Relaxed structures: AgAl5S8

Hydrostatic pressure was applied to AgAl5S8. The atoms and the lattice relaxed at each pressure.

AgAl5S8 (F-43m), at 3 GPa, relaxed in PBE (GPAW):
{"group": "F-43m", "cell": {"a": 10.076}, "sites": [["Ag", "4d", 0.25, 0.25, 0.75], ["Al", "4a", 0, 0, 0], ["Al", "16e", 0.1186, 0.1186, 0.3814], ["S", "16e", 0.1136, 0.1136, 0.6136], ["S", "16e", 0.1335, 0.1335, 0.1335]]}

AgAl5S8 (F-43m), at 6 GPa, relaxed in PBE (GPAW):
{"group": "F-43m", "cell": {"a": 9.979}, "sites": [["Ag", "4d", 0.25, 0.25, 0.75], ["Al", "4a", 0, 0, 0], ["Al", "16e", 0.119, 0.119, 0.381], ["S", "16e", 0.1138, 0.1138, 0.6138], ["S", "16e", 0.1334, 0.1334, 0.1334]]}

AgAl5S8 (F-43m), at 9 GPa, relaxed in PBE (GPAW):
{"group": "F-43m", "cell": {"a": 9.893}, "sites": [["Ag", "4d", 0.25, 0.25, 0.75], ["Al", "4a", 0, 0, 0], ["Al", "16e", 0.1193, 0.1193, 0.3807], ["S", "16e", 0.114, 0.114, 0.614], ["S", "16e", 0.1333, 0.1333, 0.1333]]}

AgAl5S8 (F-43m), at 12 GPa, relaxed in PBE (GPAW):
{"group": "F-43m", "cell": {"a": 9.816}, "sites": [["Ag", "4d", 0.25, 0.25, 0.75], ["Al", "4a", 0, 0, 0], ["Al", "16e", 0.1196, 0.1196, 0.3804], ["S", "16e", 0.1142, 0.1142, 0.6142], ["S", "16e", 0.1332, 0.1332, 0.1332]]}
